Relaxed structures: CsAuCl3

In CsAuCl3, a fraction x of the Cl atoms was replaced by I. Every composition used one cell of 10 atoms with 6 of these sites, and the atoms and the lattice relaxed.

CsAuCl3 (I4/mmm), relaxed in PBEsol (GPAW):
{"group": "I4/mmm", "cell": {"a": 7.309, "c": 10.825}, "sites": [["Au", "2a", 0, 0, 0], ["Au", "2b", 0, 0, 0.5], ["Cl", "4e", 0, 0, 0.2855], ["Cl", "8h", 0.2282, 0.2282, 0], ["Cs", "4d", 0, 0.5, 0.25]]}

CsAuI3 (I4/mmm), relaxed in PBEsol (GPAW):
{"group": "I4/mmm", "cell": {"a": 8.162, "c": 11.934}, "sites": [["Au", "2a", 0, 0, 0], ["Au", "2b", 0, 0, 0.5], ["Cs", "4d", 0, 0.5, 0.25], ["I", "4e", 0, 0, 0.2791], ["I", "8h", 0.2338, 0.2338, 0]]}
